Relaxed structures: ZnCdTe2

A uniaxial stress strained ZnCdTe2 along [110]. Positive strain is tensile. Indices refer to the conventional cell of the ordered crystal (P-4m2). On the cubic axes of the simpler crystal in which Zn and Cd aren't told apart, [110] is of the type <100>. The atoms and the rest of the lattice relaxed, so that the only stress is the imposed one.

ZnCdTe2 (P-4m2), relaxed in r2SCAN (VASP):
{"group": "P-4m2", "cell": {"a": 4.462, "c": 12.771}, "sites": [["Cd", "2g", 0, 0.5, 0.6347], ["Te", "1a", 0, 0, 0], ["Te", "1d", 0, 0, 0.5], ["Te", "2f", 0.5, 0.5, 0.23], ["Zn", "2g", 0, 0.5, 0.1153]]}

ZnCdTe2 (P-4m2), -3% uniaxial strain along [110], relaxed in r2SCAN (VASP):
{"group": "C222", "cell": {"a": 6.121, "b": 6.389, "c": 12.908}, "sites": [["Cd", "4k", 0.25, 0.25, 0.6346], ["Te", "2a", 0, 0, 0], ["Te", "2d", 0, 0, 0.5], ["Te", "4j", 0, 0.5, 0.2301], ["Zn", "4k", 0.25, 0.25, 0.1154]]}

ZnCdTe2 (P-4m2), -3% uniaxial strain along [110], relaxed in PBEsol (VASP):
{"group": "C222", "cell": {"a": 6.075, "b": 6.336, "c": 12.784}, "sites": [["Cd", "4k", 0.25, 0.25, 0.6343], ["Te", "2a", 0, 0, 0], ["Te", "2d", 0, 0, 0.5], ["Te", "4j", 0, 0.5, 0.2307], ["Zn", "4k", 0.25, 0.25, 0.1158]]}

ZnCdTe2 (P-4m2), -1.5% uniaxial strain along [110], relaxed in r2SCAN (VASP):
{"group": "C222", "cell": {"a": 6.216, "b": 6.349, "c": 12.839}, "sites": [["Cd", "4k", 0.25, 0.25, 0.6347], ["Te", "2a", 0, 0, 0], ["Te", "2d", 0, 0, 0.5], ["Te", "4j", 0, 0.5, 0.2301], ["Zn", "4k", 0.25, 0.25, 0.1153]]}

ZnCdTe2 (P-4m2), -1.5% uniaxial strain along [110], relaxed in PBEsol (VASP):
{"group": "C222", "cell": {"a": 6.169, "b": 6.299, "c": 12.709}, "sites": [["Cd", "4k", 0.25, 0.25, 0.6343], ["Te", "2a", 0, 0, 0], ["Te", "2d", 0, 0, 0.5], ["Te", "4j", 0, 0.5, 0.2306], ["Zn", "4k", 0.25, 0.25, 0.1158]]}

ZnCdTe2 (P-4m2), +1.5% uniaxial strain along [110], relaxed in r2SCAN (VASP):
{"group": "C222", "cell": {"a": 6.275, "b": 6.405, "c": 12.701}, "sites": [["Cd", "4k", 0.25, 0.25, 0.3654], ["Te", "2a", 0, 0, 0], ["Te", "2d", 0, 0, 0.5], ["Te", "4j", 0, 0.5, 0.2302], ["Zn", "4k", 0.25, 0.25, 0.8844]]}

ZnCdTe2 (P-4m2), +1.5% uniaxial strain along [110], relaxed in PBEsol (VASP):
{"group": "C222", "cell": {"a": 6.228, "b": 6.357, "c": 12.564}, "sites": [["Cd", "4k", 0.25, 0.25, 0.3656], ["Te", "2a", 0, 0, 0], ["Te", "2d", 0, 0, 0.5], ["Te", "4j", 0, 0.5, 0.2306], ["Zn", "4k", 0.25, 0.25, 0.8842]]}

ZnCdTe2 (P-4m2), +3% uniaxial strain along [110], relaxed in r2SCAN (VASP):
{"group": "C222", "cell": {"a": 6.241, "b": 6.5, "c": 12.631}, "sites": [["Cd", "4k", 0.25, 0.25, 0.3654], ["Te", "2a", 0, 0, 0], ["Te", "2d", 0, 0, 0.5], ["Te", "4j", 0, 0.5, 0.2302], ["Zn", "4k", 0.25, 0.25, 0.8843]]}

ZnCdTe2 (P-4m2), +3% uniaxial strain along [110], relaxed in PBEsol (VASP):
{"group": "C222", "cell": {"a": 6.194, "b": 6.451, "c": 12.494}, "sites": [["Cd", "4k", 0.25, 0.25, 0.3656], ["Te", "2a", 0, 0, 0], ["Te", "2d", 0, 0, 0.5], ["Te", "4j", 0, 0.5, 0.2306], ["Zn", "4k", 0.25, 0.25, 0.8842]]}

ZnCdTe2 (P-4m2), +3% uniaxial strain along [110], other dimensions held, relaxed in r2SCAN (VASP):
{"group": "C222", "cell": {"a": 6.311, "b": 6.5, "c": 12.771}, "sites": [["Cd", "4k", 0.25, 0.25, 0.3654], ["Te", "2a", 0, 0, 0], ["Te", "2d", 0, 0, 0.5], ["Te", "4j", 0, 0.5, 0.2302], ["Zn", "4k", 0.25, 0.25, 0.8846]]}

ZnCdTe2 (P-4m2), +3% uniaxial strain along [110], other dimensions held, relaxed in PBEsol (VASP):
{"group": "C222", "cell": {"a": 6.263, "b": 6.451, "c": 12.636}, "sites": [["Cd", "4k", 0.25, 0.25, 0.3657], ["Te", "2a", 0, 0, 0], ["Te", "2d", 0, 0, 0.5], ["Te", "4j", 0, 0.5, 0.2308], ["Zn", "4k", 0.25, 0.25, 0.8842]]}
